Relaxed structures: Ta2WMoN4

In Ta2WMoN4, one W atom in 4 was replaced by Nb, Hf or Pb. All runs used one cell of 32 atoms, in which the atoms and the lattice relaxed.

Nb substituting for W in Ta2WMoN4 (P-6m2), 1 in 4, relaxed in PBE (VASP):
{"group": "P-6m2", "cell": {"a": 5.788, "c": 11.67}, "sites": [["Mo", "1b", 0, 0, 0.5], ["Mo", "3k", 0.0004, 0.5002, 0.5], ["N", "2h", "1/3", "2/3", 0.3808], ["N", "2i", "2/3", "1/3", 0.1174], ["N", "6n", 0.1682, 0.3364, 0.1189], ["N", "6n", 0.3334, 0.1667, 0.381], ["Nb", "1a", 0, 0, 0], ["Ta", "2g", 0, 0, 0.2515], ["Ta", "6n", 0.0006, 0.5003, 0.2516], ["W", "3j", 0.0005, 0.5003, 0]]}

Hf substituting for W in Ta2WMoN4 (P-6m2), 1 in 4, relaxed in PBE (VASP):
{"group": "P-6m2", "cell": {"a": 5.805, "c": 11.661}, "sites": [["Hf", "1a", 0, 0, 0], ["Mo", "1b", 0, 0, 0.5], ["Mo", "3k", 0.0008, 0.5004, 0.5], ["N", "2h", "1/3", "2/3", 0.3807], ["N", "2i", "2/3", "1/3", 0.1175], ["N", "6n", 0.1691, 0.3382, 0.121], ["N", "6n", 0.3336, 0.1668, 0.3812], ["Ta", "2g", 0, 0, 0.2522], ["Ta", "6n", 0.0008, 0.5004, 0.2515], ["W", "3j", 0.5002, 0.0003, 0]]}

Pb substituting for W in Ta2WMoN4 (P-6m2), 1 in 4, relaxed in PBE (VASP):
{"group": "P-6m2", "cell": {"a": 5.856, "c": 11.725}, "sites": [["Mo", "1b", 0, 0, 0.5], ["Mo", "3k", 0.0037, 0.5018, 0.5], ["N", "2h", "1/3", "2/3", 0.3779], ["N", "2i", "2/3", "1/3", 0.1143], ["N", "6n", 0.1775, 0.3549, 0.1344], ["N", "6n", 0.3335, 0.1668, 0.3827], ["Pb", "1a", 0, 0, 0], ["Ta", "2g", 0, 0, 0.2557], ["Ta", "6n", 0.5033, 0.0067, 0.2532], ["W", "3j", 0.0014, 0.5007, 0]]}
